Computed properties of Ti4Mo4C3N (I4mm)

Ti4Mo4C3N was derived from TiCrN (P4/nmm) by replacing 75% of the N by C in an ordered pattern, then replacing Cr by Mo.

The geometry is from r2SCAN (our DFT code, 500 eV cutoff) under symmetry constraints. Values from the hybrid HSE06 (our DFT code) and PBEsol (our DFT code) follow a separate relaxation.

Computing times, on virtual CPUs of a shared AMD EPYC server
Method | k-points | One run
r2SCAN (our DFT code) | 7×7×7 | 55 s on 1 CPU
PBEsol (our DFT code) | 7×7×7 | 36 s on 1 CPU
rSCAN (VASP) | 7×7×7 | not given
HSE06 (our DFT code) | 7×7×7 | 63 s on 8 CPUs
HISS (our DFT code) | 7×7×7 | 68 s on 8 CPUs
One run is the wall time to compute the 12-atom cell from scratch, at fixed geometry with those k-points, plus any analysis of its bands, orbitals and charges, which differs between methods.

The formation energy's elemental references include diamond-cubic C. HSE06 tends to make a metal's bands too wide and its moments too large, so a GGA is often nearer to measurement. The density of states is a broadened average over interpolated bands, and can be 20% or more from the value at the Fermi level itself.

Formation energy (eV/atom): r2SCAN gives −0.797, HSE06 gives −0.777, PBEsol gives −0.744
Volume per atom (Å³): r2SCAN gives 12.29, HSE06 gives 12.10, PBEsol gives 12.03
Bulk modulus (GPa): PBEsol gives 254
Density of states within 0.4 eV of E_F (states/eV per atom): r2SCAN gives 0.34, HSE06 gives 0.25, PBEsol gives 0.38
Shear modulus (GPa): PBEsol gives 136
Debye temperature from elasticity (K): PBEsol gives 630

It has no band gap in r2SCAN, and the states at the Fermi level are mainly Mo d and Ti d. It has none in HSE06 or HISS either.

At 0 K, r2SCAN finds no imaginary vibration at the zone centre.

data_Ti4Mo4C3N
_symmetry_space_group_name_H-M 'I4mm'
_symmetry_Int_Tables_number 107
_cell_length_a 4.428
_cell_length_b 4.428
_cell_length_c 15.045
_cell_angle_alpha 90
_cell_angle_beta 90
_cell_angle_gamma 90
loop_
_atom_site_label
_atom_site_fract_x
_atom_site_fract_y
_atom_site_fract_z
C1 0 0.5 0.4301
C2 0 0 0.5702
N1 0 0 0.0681
Ti1 0 0.5 0.0678
Ti2 0 0 0.4327
Ti3 0 0 0.9346
Mo1 0 0.5 0.2936
Mo2 0 0 0.7065
Mo3 0 0 0.2049